Crystal record: CaAgSiGe2 (I4mm)

This crystal was derived from CaPtSiGe2 (I4mm) by replacing Pt by Ag.

We optimised the atoms and lattice with plane-wave r2SCAN in our DFT code, keeping the symmetry. For comparison we relaxed it with PBEsol (our DFT code).

Computing times, on virtual CPUs of a shared AMD EPYC server
Method | k-points | One run
r2SCAN (our DFT code) | 9×9×9 | 46 s on 1 CPU
PBEsol (our DFT code) | 9×9×9 | 30 s on 1 CPU
MS2 (GPAW) | 9×9×9 | not given
MS0 (VASP) | 9×9×9 | not given
HSE06 (our DFT code) | 7×7×7 | 59 s on 4 CPUs
One run is the wall time to compute the 5-atom cell from scratch, at fixed geometry with those k-points, plus any analysis of its bands, orbitals and charges, which differs between methods.

The plasma energy is the unscreened one, from the bands' slopes on the Fermi surface, which was sampled on a fine grid of its own, and not on the k-mesh. It is not the plasmon's energy, which is shifted by transitions between bands. Among metals that have been measured, Drude fits to optical data mostly come within 10% of such values for simple and noble metals. They are up to about 40% lower for transition metals and their compounds, and lower still for strongly correlated ones. The mean over directions is a root mean square, and can be far from the value in any one direction: here the values in the basal plane and along c differ by a factor of up to 3.1. The resistivity is only the part that phonons cause in a perfect, ordered crystal, by the Boltzmann equation with harmonic phonons and no thermal expansion. In tests, half of 74 compounds measured 1.1 to 2 times r2SCAN's value, or 1.2 to 2.1 times PBEsol's, in part from their defects. A quarter measured more, carbides often several times as much, and a few about a third less than was computed. The mean over directions is the inverse of the mean conductivity, and is near a polycrystal's value.

data_CaAgSiGe2
_symmetry_space_group_name_H-M 'I4mm'
_symmetry_Int_Tables_number 107
_cell_length_a 4.383
_cell_length_b 4.383
_cell_length_c 10.477
_cell_angle_alpha 90
_cell_angle_beta 90
_cell_angle_gamma 90
loop_
_atom_site_label
_atom_site_fract_x
_atom_site_fract_y
_atom_site_fract_z
Si1 0 0 0.3911
Ca1 0 0 0.0074
Ge1 0 0.5 0.2658
Ag1 0 0 0.6237

Formation energy (eV/atom): r2SCAN gives −0.186, PBEsol gives −0.265
Volume per atom (Å³): r2SCAN gives 20.13, PBEsol gives 19.76
Resistivity from phonons at 300 K (mean over directions), in μΩ cm: PBEsol gives 27.2
Drude plasma energy (mean over directions), in eV: r2SCAN gives 5.53, PBEsol gives 5.40

It has no band gap in r2SCAN. It has none in HSE06 either.

At 0 K, PBEsol finds no imaginary vibration in a supercell of 135 atoms, though the machine-learned potential PET-OMat-S finds it unstable against strain.